Relaxed structures: AlN

One point defect at a time was put into AlN: Al-on-N antisite; Al interstitial; O interstitial. The perfect cell has 36 atoms. Its lattice was held, and the atoms relaxed.

A neutral Al-on-N antisite in AlN (P63mc), 36-atom cell, spin-polarized, relaxed in PBE (VASP):
{"group": "R3m", "cell": {"a": 9.386, "c": 15.049}, "sites": [["Al", "3a", 0, 0, 0.0517], ["Al", "3a", 0, 0, 0.3906], ["Al", "3a", 0, 0, 0.619], ["Al", "3a", 0, 0, 0.7713], ["Al", "9b", 0.2094, 0.4187, 0.2083], ["Al", "9b", 0.2144, 0.4287, 0.5622], ["Al", "9b", 0.2202, 0.1101, 0.2204], ["Al", "18c", 0.0062, 0.3371, 0.3864], ["N", "3a", 0, 0, 0.2593], ["N", "3a", 0, 0, 0.9208], ["N", "9b", 0.2152, 0.4304, 0.4394], ["N", "9b", 0.2189, 0.4377, 0.0858], ["N", "9b", 0.2219, 0.4438, 0.7577], ["N", "18c", 0.0064, 0.3397, 0.9279]]}

A neutral O interstitial in AlN (P63mc), 36-atom cell, relaxed in PBE (VASP):
37
Lattice="4.6929 2.7095 -5.0165 4.6929 -2.7095 5.0165 0 -5.4189 -5.0165" pbc="T T T"
N 6.242 -3.643 -8.228
N 4.659 -0.901 -8.228
N 3.121 -3.617 -8.149
N 4.705 -4.548 -5.682
N 3.106 -1.779 -5.682
N 1.55 -4.524 -5.619
N 7.782 -4.515 -5.648
N 4.674 0.869 -5.648
Al 3.178 -3.584 -5.17
N 6.111 -1.891 -5.123
Al 6.218 -3.732 -4.942
Al 4.57 -0.878 -4.942
N 3.222 -3.559 -3.325
N 4.678 -6.319 -3.124
N 6.242 -3.658 -3.062
N 1.559 -0.917 -3.124
N 4.646 -0.894 -3.062
N 7.847 -0.889 -3.074
Al 1.601 -4.494 -3.023
Al 7.825 -4.514 -2.551
Al 6.252 -1.809 -2.563
Al 4.696 0.905 -2.551
Al 4.653 -4.51 -2.526
Al 3.114 -1.844 -2.526
O 2.087 -4.214 -1.367
N 4.684 -4.505 -0.613
N 3.134 -1.819 -0.613
N 6.248 -1.812 -0.621
Al 4.64 -6.301 -0.091
Al 1.557 -0.959 -0.091
Al 3.139 -3.606 0.029
Al 6.24 -3.617 -0.039
Al 4.68 -0.916 -0.039
Al 7.808 -0.911 -0.047
Al 4.691 -4.541 2.475
Al 3.106 -1.795 2.475
Al 6.242 -1.815 2.47
